Relaxed structures: CaRuB

Films of CaRuB were cut with (100) or (101) faces. Each has the bulk's composition, and bare surfaces. Indices refer to the conventional cell of the ordered crystal (P4/nmm). The in-plane lattice was held at the bulk's, and all atoms relaxed.

CaRuB (P4/nmm), relaxed in r2SCAN+SOC:
{"group": "P4/nmm", "origin": 2, "cell": {"a": 3.987, "c": 8.058}, "sites": [["B", "2c", 0.25, 0.25, 0.0796], ["Ca", "2c", 0.25, 0.25, 0.7152], ["Ru", "2a", 0.25, 0.75, 0]]}

The (100) surface of CaRuB (P4/nmm), 9.9 Å film, relaxed in r2SCAN:
15
Lattice="3.988 0 0 0 8.0582 0 0 0 20.9457" pbc="T T F"
Ru 1.994 0.033 6.544
B 0 0.635 6.572
Ca 0 5.871 6.576
Ca 1.994 2.247 8.416
B 1.994 7.393 8.454
Ru 0 8.032 8.502
B 0 0.64 10.473
Ca 0 5.714 10.473
Ru 1.994 8.049 10.473
Ru 0 8.032 12.444
Ca 1.994 2.247 12.53
B 1.994 7.393 12.492
Ru 1.994 0.033 14.402
B 0 0.635 14.374
Ca 0 5.871 14.37

The (100) surface of CaRuB (P4/nmm), 9.9 Å film, relaxed in PBEsol:
15
Lattice="3.9733 0 0 0 7.8954 0 0 0 20.9457" pbc="T T F"
Ru 1.987 0.042 6.564
B 0 0.649 6.596
Ca 0 5.752 6.575
Ca 1.987 2.211 8.451
B 1.987 7.208 8.463
Ru 0 7.861 8.516
B 0 0.658 10.473
Ca 0 5.58 10.473
Ru 1.987 7.875 10.473
Ru 0 7.861 12.43
Ca 1.987 2.211 12.494
B 1.987 7.208 12.483
Ru 1.987 0.042 14.382
B 0 0.649 14.35
Ca 0 5.752 14.371

The (100) surface of CaRuB (P4/nmm), 9.9 Å film, relaxed in r2SCAN+SOC:
15
Lattice="3.9872 0 0 0 8.059 0 0 0 20.9457" pbc="T T F"
Ru 1.994 0.032 6.544
B 0 0.634 6.572
Ca 0 5.87 6.577
Ca 1.994 2.249 8.416
B 1.994 7.392 8.455
Ru 0 8.034 8.503
B 0 0.644 10.473
Ca 0 5.714 10.473
Ru 1.994 8.051 10.473
Ru 0 8.034 12.443
Ca 1.994 2.249 12.53
B 1.994 7.392 12.491
Ru 1.994 0.032 14.401
B 0 0.634 14.374
Ca 0 5.87 14.369

The (101) surface of CaRuB (P4/nmm), 10.6 Å film, relaxed in r2SCAN:
18
Lattice="8.9908 0 0 0 3.988 0 0 0 22.4523" pbc="T T F"
B 7.41 0 6.579
Ru 7.946 1.994 6.793
Ca 5.216 1.994 7.498
Ca 1.05 0 7.724
Ru 7.193 0 8.604
B 7.78 1.994 8.818
B 5.702 0 10.066
Ru 6.283 1.994 10.334
Ca 3.34 1.994 11.003
Ca 8.283 0 11.45
Ru 5.34 0 12.119
B 5.921 1.994 12.386
B 3.843 0 13.634
Ru 4.43 1.994 13.848
Ca 1.582 1.994 14.728
Ca 6.407 0 14.955
Ru 3.677 0 15.659
B 4.213 1.994 15.873

The (101) surface of CaRuB (P4/nmm), 10.6 Å film, relaxed in PBEsol:
18
Lattice="8.8388 0 0 0 3.9733 0 0 0 22.4523" pbc="T T F"
B 7.36 0 6.615
Ru 7.898 1.987 6.839
Ca 5.187 1.987 7.52
Ca 1.093 0 7.775
Ru 7.116 0 8.635
B 7.716 1.987 8.863
B 5.596 0 10.061
Ru 6.195 1.987 10.342
Ca 3.28 1.987 10.989
Ca 8.147 0 11.464
Ru 5.232 0 12.11
B 5.831 1.987 12.391
B 3.711 0 13.59
Ru 4.31 1.987 13.817
Ca 1.494 1.987 14.677
Ca 6.24 0 14.932
Ru 3.528 0 15.614
B 4.066 1.987 15.837

The (101) surface of CaRuB (P4/nmm), 10.6 Å film, relaxed in r2SCAN+SOC:
18
Lattice="8.9912 0 0 0 3.9872 0 0 0 22.4523" pbc="T T F"
B 7.41 0 6.58
Ru 7.946 1.994 6.794
Ca 5.214 1.994 7.498
Ca 1.051 0 7.724
Ru 7.193 0 8.605
B 7.78 1.994 8.819
B 5.7 0 10.066
Ru 6.283 1.994 10.334
Ca 3.339 1.994 11.002
Ca 8.284 0 11.45
Ru 5.34 0 12.119
B 5.923 1.994 12.387
B 3.843 0 13.633
Ru 4.431 1.994 13.847
Ca 1.581 1.994 14.728
Ca 6.409 0 14.954
Ru 3.678 0 15.658
B 4.214 1.994 15.873
